Relaxed structures: Ca3GeO

A uniaxial stress strained Ca3GeO along [001]. Positive strain is tensile. The atoms and the rest of the lattice relaxed, so that the only stress is the imposed one.

Ca3GeO (Pm-3m), relaxed in LDA (GPAW):
{"group": "Pm-3m", "cell": {"a": 4.617}, "sites": [["Ca", "3c", 0, 0.5, 0.5], ["Ge", "1a", 0, 0, 0], ["O", "1b", 0.5, 0.5, 0.5]]}

Ca3GeO (Pm-3m), relaxed in SCAN0 (VASP):
{"group": "Pm-3m", "cell": {"a": 4.704}, "sites": [["Ca", "3c", 0, 0.5, 0.5], ["Ge", "1a", 0, 0, 0], ["O", "1b", 0.5, 0.5, 0.5]]}

Ca3GeO (Pm-3m), -0.75% uniaxial strain along [001], relaxed in HSE06 (our DFT code):
{"group": "P4/mmm", "cell": {"a": 4.723, "c": 4.682}, "sites": [["Ca", "1c", 0.5, 0.5, 0], ["Ca", "2e", 0, 0.5, 0.5], ["Ge", "1a", 0, 0, 0], ["O", "1d", 0.5, 0.5, 0.5]]}

Ca3GeO (Pm-3m), -0.75% uniaxial strain along [001], relaxed in PBEsol (our DFT code):
{"group": "P4/mmm", "cell": {"a": 4.676, "c": 4.634}, "sites": [["Ca", "1c", 0.5, 0.5, 0], ["Ca", "2e", 0, 0.5, 0.5], ["Ge", "1a", 0, 0, 0], ["O", "1d", 0.5, 0.5, 0.5]]}

Ca3GeO (Pm-3m), -0.75% uniaxial strain along [001], relaxed in r2SCAN (our DFT code):
{"group": "P4/mmm", "cell": {"a": 4.71, "c": 4.669}, "sites": [["Ca", "1c", 0.5, 0.5, 0], ["Ca", "2e", 0, 0.5, 0.5], ["Ge", "1a", 0, 0, 0], ["O", "1d", 0.5, 0.5, 0.5]]}

Ca3GeO (Pm-3m), -0.75% uniaxial strain along [001], relaxed in BEEF-vdW (VASP):
{"group": "P4/mmm", "cell": {"a": 4.769, "c": 4.726}, "sites": [["Ca", "1c", 0.5, 0.5, 0], ["Ca", "2e", 0, 0.5, 0.5], ["Ge", "1a", 0, 0, 0], ["O", "1d", 0.5, 0.5, 0.5]]}

Ca3GeO (Pm-3m), -0.75% uniaxial strain along [001], relaxed in SCAN0 (VASP):
{"group": "P4/mmm", "cell": {"a": 4.71, "c": 4.669}, "sites": [["Ca", "1c", 0.5, 0.5, 0], ["Ca", "2e", 0, 0.5, 0.5], ["Ge", "1a", 0, 0, 0], ["O", "1d", 0.5, 0.5, 0.5]]}

Ca3GeO (Pm-3m), +0.75% uniaxial strain along [001], relaxed in HSE06 (our DFT code):
{"group": "P4/mmm", "cell": {"a": 4.711, "c": 4.752}, "sites": [["Ca", "1c", 0.5, 0.5, 0], ["Ca", "2e", 0, 0.5, 0.5], ["Ge", "1a", 0, 0, 0], ["O", "1d", 0.5, 0.5, 0.5]]}

Ca3GeO (Pm-3m), +0.75% uniaxial strain along [001], relaxed in PBEsol (our DFT code):
{"group": "P4/mmm", "cell": {"a": 4.662, "c": 4.704}, "sites": [["Ca", "1c", 0.5, 0.5, 0], ["Ca", "2e", 0, 0.5, 0.5], ["Ge", "1a", 0, 0, 0], ["O", "1d", 0.5, 0.5, 0.5]]}

Ca3GeO (Pm-3m), +0.75% uniaxial strain along [001], relaxed in r2SCAN (our DFT code):
{"group": "P4/mmm", "cell": {"a": 4.699, "c": 4.74}, "sites": [["Ca", "1c", 0.5, 0.5, 0], ["Ca", "2e", 0, 0.5, 0.5], ["Ge", "1a", 0, 0, 0], ["O", "1d", 0.5, 0.5, 0.5]]}

Ca3GeO (Pm-3m), +0.75% uniaxial strain along [001], relaxed in BEEF-vdW (VASP):
{"group": "P4/mmm", "cell": {"a": 4.755, "c": 4.797}, "sites": [["Ca", "1c", 0.5, 0.5, 0], ["Ca", "2e", 0, 0.5, 0.5], ["Ge", "1a", 0, 0, 0], ["O", "1d", 0.5, 0.5, 0.5]]}

Ca3GeO (Pm-3m), +0.75% uniaxial strain along [001], relaxed in SCAN0 (VASP):
{"group": "P4/mmm", "cell": {"a": 4.699, "c": 4.739}, "sites": [["Ca", "1c", 0.5, 0.5, 0], ["Ca", "2e", 0, 0.5, 0.5], ["Ge", "1a", 0, 0, 0], ["O", "1d", 0.5, 0.5, 0.5]]}

Ca3GeO (Pm-3m), +1.5% uniaxial strain along [001], relaxed in HSE06 (our DFT code):
{"group": "P4/mmm", "cell": {"a": 4.706, "c": 4.788}, "sites": [["Ca", "1c", 0.5, 0.5, 0], ["Ca", "2e", 0, 0.5, 0.5], ["Ge", "1a", 0, 0, 0], ["O", "1d", 0.5, 0.5, 0.5]]}

Ca3GeO (Pm-3m), +1.5% uniaxial strain along [001], relaxed in PBEsol (our DFT code):
{"group": "P4/mmm", "cell": {"a": 4.656, "c": 4.739}, "sites": [["Ca", "1c", 0.5, 0.5, 0], ["Ca", "2e", 0, 0.5, 0.5], ["Ge", "1a", 0, 0, 0], ["O", "1d", 0.5, 0.5, 0.5]]}

Ca3GeO (Pm-3m), +1.5% uniaxial strain along [001], relaxed in r2SCAN (our DFT code):
{"group": "P4/mmm", "cell": {"a": 4.694, "c": 4.775}, "sites": [["Ca", "1c", 0.5, 0.5, 0], ["Ca", "2e", 0, 0.5, 0.5], ["Ge", "1a", 0, 0, 0], ["O", "1d", 0.5, 0.5, 0.5]]}

Ca3GeO (Pm-3m), +1.5% uniaxial strain along [001], relaxed in BEEF-vdW (VASP):
{"group": "P4/mmm", "cell": {"a": 4.749, "c": 4.833}, "sites": [["Ca", "1c", 0.5, 0.5, 0], ["Ca", "2e", 0, 0.5, 0.5], ["Ge", "1a", 0, 0, 0], ["O", "1d", 0.5, 0.5, 0.5]]}

Ca3GeO (Pm-3m), +1.5% uniaxial strain along [001], relaxed in LDA (GPAW):
{"group": "P4/mmm", "cell": {"a": 4.605, "c": 4.687}, "sites": [["Ca", "1c", 0.5, 0.5, 0], ["Ca", "2e", 0, 0.5, 0.5], ["Ge", "1a", 0, 0, 0], ["O", "1d", 0.5, 0.5, 0.5]]}

Ca3GeO (Pm-3m), +1.5% uniaxial strain along [001], relaxed in SCAN0 (VASP):
{"group": "P4/mmm", "cell": {"a": 4.693, "c": 4.775}, "sites": [["Ca", "1c", 0.5, 0.5, 0], ["Ca", "2e", 0, 0.5, 0.5], ["Ge", "1a", 0, 0, 0], ["O", "1d", 0.5, 0.5, 0.5]]}

Ca3GeO (Pm-3m), +1.5% uniaxial strain along [001], other dimensions held, relaxed in HSE06 (our DFT code):
{"group": "P4/mmm", "cell": {"a": 4.717, "c": 4.788}, "sites": [["Ca", "1c", 0.5, 0.5, 0], ["Ca", "2e", 0, 0.5, 0.5], ["Ge", "1a", 0, 0, 0], ["O", "1d", 0.5, 0.5, 0.5]]}

Ca3GeO (Pm-3m), +1.5% uniaxial strain along [001], other dimensions held, relaxed in PBEsol (our DFT code):
{"group": "P4/mmm", "cell": {"a": 4.669, "c": 4.739}, "sites": [["Ca", "1c", 0.5, 0.5, 0], ["Ca", "2e", 0, 0.5, 0.5], ["Ge", "1a", 0, 0, 0], ["O", "1d", 0.5, 0.5, 0.5]]}

Ca3GeO (Pm-3m), +1.5% uniaxial strain along [001], other dimensions held, relaxed in r2SCAN (our DFT code):
{"group": "P4/mmm", "cell": {"a": 4.705, "c": 4.775}, "sites": [["Ca", "1c", 0.5, 0.5, 0], ["Ca", "2e", 0, 0.5, 0.5], ["Ge", "1a", 0, 0, 0], ["O", "1d", 0.5, 0.5, 0.5]]}

Ca3GeO (Pm-3m), +1.5% uniaxial strain along [001], other dimensions held, relaxed in BEEF-vdW (VASP):
{"group": "P4/mmm", "cell": {"a": 4.762, "c": 4.833}, "sites": [["Ca", "1c", 0.5, 0.5, 0], ["Ca", "2e", 0, 0.5, 0.5], ["Ge", "1a", 0, 0, 0], ["O", "1d", 0.5, 0.5, 0.5]]}

Ca3GeO (Pm-3m), +1.5% uniaxial strain along [001], other dimensions held, relaxed in SCAN0 (VASP):
{"group": "P4/mmm", "cell": {"a": 4.704, "c": 4.775}, "sites": [["Ca", "1c", 0.5, 0.5, 0], ["Ca", "2e", 0, 0.5, 0.5], ["Ge", "1a", 0, 0, 0], ["O", "1d", 0.5, 0.5, 0.5]]}
